Relaxed structures: Ga3B2As5

In Ga3B2As5, every Ga atom was replaced by Al or In. Each began in the structure of Ga3B2As5, and the atoms and the lattice relaxed within its symmetry.

Ga3B2As5 (Imm2), relaxed in BEEF-vdW (VASP):
{"group": "Imm2", "cell": {"a": 3.783, "b": 18.924, "c": 5.485}, "sites": [["As", "2b", 0, 0.5, 0.7855], ["As", "4d", 0, 0.0997, 0.7076], ["As", "4d", 0, 0.3139, 0.7783], ["B", "4d", 0, 0.4058, 0.9962], ["Ga", "2a", 0, 0, 0], ["Ga", "4d", 0, 0.1993, 0.0002]]}

Ga3B2As5 (Imm2), relaxed in HSEsol (our DFT code):
{"group": "Imm2", "cell": {"a": 3.694, "b": 18.515, "c": 5.359}, "sites": [["As", "2b", 0, 0.5, 0.2149], ["As", "4d", 0, 0.0997, 0.2914], ["As", "4d", 0, 0.3136, 0.2226], ["B", "4d", 0, 0.4056, 0.0027], ["Ga", "2a", 0, 0, 0.9999], ["Ga", "4d", 0, 0.1996, 0.0009]]}

Ga3B2As5 (Imm2), relaxed in LDA (SIESTA):
{"group": "Imm2", "cell": {"a": 3.704, "b": 18.558, "c": 5.362}, "sites": [["As", "2b", 0, 0.5, 0.2154], ["As", "4d", 0, 0.0998, 0.2911], ["As", "4d", 0, 0.3135, 0.223], ["B", "4d", 0, 0.4056, 0.0022], ["Ga", "2a", 0, 0, 0], ["Ga", "4d", 0, 0.1997, 0.001]]}

Al3B2As5 (Imm2), relaxed in BEEF-vdW (VASP):
{"group": "Imm2", "cell": {"a": 3.767, "b": 18.902, "c": 5.491}, "sites": [["Al", "2b", 0, 0.5, 0.9999], ["Al", "4d", 0, 0.3005, 0.0008], ["As", "2a", 0, 0, 0.2144], ["As", "4d", 0, 0.1863, 0.2226], ["As", "4d", 0, 0.4002, 0.2911], ["B", "4d", 0, 0.0942, 0.0033]]}

Al3B2As5 (Imm2), relaxed in HSEsol (our DFT code):
{"group": "Imm2", "cell": {"a": 3.689, "b": 18.579, "c": 5.409}, "sites": [["Al", "2b", 0, 0.5, 0.9997], ["Al", "4d", 0, 0.3003, 0.0022], ["As", "2a", 0, 0, 0.2125], ["As", "4d", 0, 0.1858, 0.2221], ["As", "4d", 0, 0.4002, 0.2923], ["B", "4d", 0, 0.0941, 0.0023]]}

Al3B2As5 (Imm2), relaxed in LDA (SIESTA):
{"group": "Imm2", "cell": {"a": 3.696, "b": 18.606, "c": 5.407}, "sites": [["Al", "2a", 0, 0, 0.9998], ["Al", "4d", 0, 0.1998, 0.0023], ["As", "2b", 0, 0.5, 0.2135], ["As", "4d", 0, 0.0999, 0.2912], ["As", "4d", 0, 0.314, 0.2229], ["B", "4d", 0, 0.4058, 0.0019]]}

In3B2As5 (Imm2), relaxed in BEEF-vdW (VASP):
{"group": "Imm2", "cell": {"a": 3.924, "b": 19.676, "c": 5.874}, "sites": [["As", "2b", 0, 0.5, 0.1952], ["As", "4d", 0, 0.0993, 0.3109], ["As", "4d", 0, 0.3202, 0.2087], ["B", "4d", 0, 0.4084, 0.0055], ["In", "2a", 0, 0, 0.0001], ["In", "4d", 0, 0.1989, 0.0022]]}

In3B2As5 (Imm2), relaxed in HSEsol (our DFT code):
{"group": "Imm2", "cell": {"a": 3.819, "b": 19.218, "c": 5.716}, "sites": [["As", "2a", 0, 0, 0.8038], ["As", "4d", 0, 0.1804, 0.7895], ["As", "4d", 0, 0.4006, 0.6909], ["B", "4d", 0, 0.092, 0.9962], ["In", "2b", 0, 0.5, 0.0004], ["In", "4d", 0, 0.3007, 0.9962]]}

In3B2As5 (Imm2), relaxed in LDA (SIESTA):
{"group": "Imm2", "cell": {"a": 3.83, "b": 19.26, "c": 5.716}, "sites": [["As", "2b", 0, 0.5, 0.8038], ["As", "4d", 0, 0.0994, 0.691], ["As", "4d", 0, 0.3197, 0.789], ["B", "4d", 0, 0.408, 0.997], ["In", "2a", 0, 0, 0.0005], ["In", "4d", 0, 0.1995, 0.9959]]}

Al3B2As5 (Imm2), held on the lattice of Ga3B2As5, relaxed in r2SCAN (our DFT code):
{"group": "Imm2", "cell": {"a": 3.729, "b": 18.653, "c": 5.394}, "sites": [["Al", "2b", 0, 0.5, 0.9995], ["Al", "4d", 0, 0.3004, 0.0011], ["As", "2a", 0, 0, 0.2145], ["As", "4d", 0, 0.1863, 0.2232], ["As", "4d", 0, 0.4002, 0.2908], ["B", "4d", 0, 0.0942, 0.0029]]}

Al3B2As5 (Imm2), held on the lattice of Ga3B2As5, relaxed in BEEF-vdW (VASP):
{"group": "Imm2", "cell": {"a": 3.783, "b": 18.923, "c": 5.485}, "sites": [["Al", "2a", 0, 0, 0.9997], ["Al", "4d", 0, 0.1994, 0.0005], ["As", "2b", 0, 0.5, 0.2147], ["As", "4d", 0, 0.0998, 0.2911], ["As", "4d", 0, 0.3137, 0.2228], ["B", "4d", 0, 0.4058, 0.0034]]}

Al3B2As5 (Imm2), held on the lattice of Ga3B2As5, relaxed in HSEsol (our DFT code):
{"group": "Imm2", "cell": {"a": 3.694, "b": 18.515, "c": 5.359}, "sites": [["Al", "2a", 0, 0, 0.9993], ["Al", "4d", 0, 0.1999, 0.0022], ["As", "2b", 0, 0.5, 0.2128], ["As", "4d", 0, 0.0999, 0.2923], ["As", "4d", 0, 0.3144, 0.2226], ["B", "4d", 0, 0.406, 0.0018]]}

Al3B2As5 (Imm2), held on the lattice of Ga3B2As5, relaxed in LDA (SIESTA):
{"group": "Imm2", "cell": {"a": 3.704, "b": 18.557, "c": 5.363}, "sites": [["Al", "2a", 0, 0, 0.9994], ["Al", "4d", 0, 0.2, 0.0023], ["As", "2b", 0, 0.5, 0.2138], ["As", "4d", 0, 0.0999, 0.2912], ["As", "4d", 0, 0.3141, 0.2234], ["B", "4d", 0, 0.4059, 0.0015]]}
